Relaxed structures: LiPN2

One point defect at a time was put into LiPN2: N vacancy; P vacancy; N-on-P antisite. The perfect cell has 32 atoms. Its lattice was held, and the atoms relaxed.

A neutral N vacancy in LiPN2 (I-42d), 32-atom cell, spin-polarized, relaxed in PBE (Quantum ESPRESSO):
{"group": "C2", "cell": {"a": 9.12, "b": 9.12, "c": 8.626, "beta": 121.92}, "sites": [["Li", "4c", 0.0607, 0.0603, 0.3752], ["Li", "4c", 0.0625, 0.8131, 0.8748], ["Li", "4c", 0.0654, 0.557, 0.3665], ["Li", "4c", 0.0676, 0.314, 0.8814], ["N", "2a", 0, 0.4803, 0], ["N", "2a", 0, 0.9732, 0], ["N", "2b", 0, 0.2279, 0.5], ["N", "4c", 0.1515, 0.1886, 0.2387], ["N", "4c", 0.1637, 0.4416, 0.7466], ["N", "4c", 0.1656, 0.6893, 0.2506], ["N", "4c", 0.1663, 0.937, 0.7516], ["N", "4c", 0.2467, 0.3983, 0.4973], ["N", "4c", 0.2498, 0.6477, 0.9992], ["P", "4c", 0.1843, 0.0627, 0.1232], ["P", "4c", 0.1863, 0.3141, 0.6235], ["P", "4c", 0.1881, 0.5635, 0.125], ["P", "4c", 0.1896, 0.8081, 0.6272]]}

A neutral N-on-P antisite in LiPN2 (I-42d), 32-atom cell, relaxed in PBE (Quantum ESPRESSO):
{"group": "I-4", "cell": {"a": 6.449, "c": 14.643}, "sites": [["Li", "4e", 0, 0, 0.256], ["Li", "4f", 0, 0.5, 0.5027], ["Li", "8g", 0.247, 0.2476, 0.1193], ["N", "2a", 0, 0, 0], ["N", "8g", 0.0313, 0.1926, 0.9431], ["N", "8g", 0.0329, 0.7107, 0.1869], ["N", "8g", 0.042, 0.2121, 0.4387], ["N", "8g", 0.0523, 0.6999, 0.6826], ["P", "2b", 0, 0, 0.5], ["P", "2c", 0, 0.5, 0.25], ["P", "2d", 0, 0.5, 0.75], ["P", "8g", 0.2361, 0.7545, 0.121]]}
